Relaxed structures: Ir5CuAl4

Biaxial strain was applied to Ir5CuAl4 in the (001) plane. Positive strain is tensile. The atoms and the rest of the lattice relaxed, so that the only stress is the imposed one.

Ir5CuAl4 (P4/mmm), -0.5% biaxial strain in the (001) plane, relaxed in r2SCAN (VASP):
{"group": "P4/mmm", "cell": {"a": 2.972, "c": 15.001}, "sites": [["Al", "2h", 0.5, 0.5, 0.1015], ["Al", "2h", 0.5, 0.5, 0.3051], ["Cu", "1d", 0.5, 0.5, 0.5], ["Ir", "1a", 0, 0, 0], ["Ir", "2g", 0, 0, 0.1991], ["Ir", "2g", 0, 0, 0.3979]]}

Ir5CuAl4 (P4/mmm), -0.5% biaxial strain in the (001) plane, relaxed in PBEsol (GPAW):
{"group": "P4/mmm", "cell": {"a": 2.97, "c": 14.97}, "sites": [["Al", "2h", 0.5, 0.5, 0.1017], ["Al", "2h", 0.5, 0.5, 0.3057], ["Cu", "1d", 0.5, 0.5, 0.5], ["Ir", "1a", 0, 0, 0], ["Ir", "2g", 0, 0, 0.1997], ["Ir", "2g", 0, 0, 0.3991]]}

Ir5CuAl4 (P4/mmm), -1% biaxial strain in the (001) plane, relaxed in r2SCAN (VASP):
{"group": "P4/mmm", "cell": {"a": 2.957, "c": 15.07}, "sites": [["Al", "2h", 0.5, 0.5, 0.1014], ["Al", "2h", 0.5, 0.5, 0.3046], ["Cu", "1d", 0.5, 0.5, 0.5], ["Ir", "1a", 0, 0, 0], ["Ir", "2g", 0, 0, 0.199], ["Ir", "2g", 0, 0, 0.3975]]}

Ir5CuAl4 (P4/mmm), -1% biaxial strain in the (001) plane, relaxed in PBEsol (GPAW):
{"group": "P4/mmm", "cell": {"a": 2.955, "c": 15.043}, "sites": [["Al", "2h", 0.5, 0.5, 0.1016], ["Al", "2h", 0.5, 0.5, 0.3052], ["Cu", "1d", 0.5, 0.5, 0.5], ["Ir", "1a", 0, 0, 0], ["Ir", "2g", 0, 0, 0.1995], ["Ir", "2g", 0, 0, 0.3988]]}

Ir5CuAl4 (P4/mmm), -1.5% biaxial strain in the (001) plane, relaxed in r2SCAN (VASP):
{"group": "P4/mmm", "cell": {"a": 2.942, "c": 15.141}, "sites": [["Al", "2h", 0.5, 0.5, 0.1012], ["Al", "2h", 0.5, 0.5, 0.3042], ["Cu", "1d", 0.5, 0.5, 0.5], ["Ir", "1a", 0, 0, 0], ["Ir", "2g", 0, 0, 0.1988], ["Ir", "2g", 0, 0, 0.3971]]}

Ir5CuAl4 (P4/mmm), -1.5% biaxial strain in the (001) plane, relaxed in PBEsol (GPAW):
{"group": "P4/mmm", "cell": {"a": 2.94, "c": 15.121}, "sites": [["Al", "2h", 0.5, 0.5, 0.1014], ["Al", "2h", 0.5, 0.5, 0.3048], ["Cu", "1d", 0.5, 0.5, 0.5], ["Ir", "1a", 0, 0, 0], ["Ir", "2g", 0, 0, 0.1994], ["Ir", "2g", 0, 0, 0.3984]]}

Ir5CuAl4 (P4/mmm), -1.5% biaxial strain in the (001) plane, other dimensions held, relaxed in r2SCAN (VASP):
{"group": "P4/mmm", "cell": {"a": 2.942, "c": 14.936}, "sites": [["Al", "2h", 0.5, 0.5, 0.1014], ["Al", "2h", 0.5, 0.5, 0.3048], ["Cu", "1d", 0.5, 0.5, 0.5], ["Ir", "1a", 0, 0, 0], ["Ir", "2g", 0, 0, 0.1992], ["Ir", "2g", 0, 0, 0.3979]]}

Ir5CuAl4 (P4/mmm), -1.5% biaxial strain in the (001) plane, other dimensions held, relaxed in PBEsol (GPAW):
{"group": "P4/mmm", "cell": {"a": 2.94, "c": 14.899}, "sites": [["Al", "2h", 0.5, 0.5, 0.1016], ["Al", "2h", 0.5, 0.5, 0.3053], ["Cu", "1d", 0.5, 0.5, 0.5], ["Ir", "1a", 0, 0, 0], ["Ir", "2g", 0, 0, 0.1997], ["Ir", "2g", 0, 0, 0.3991]]}
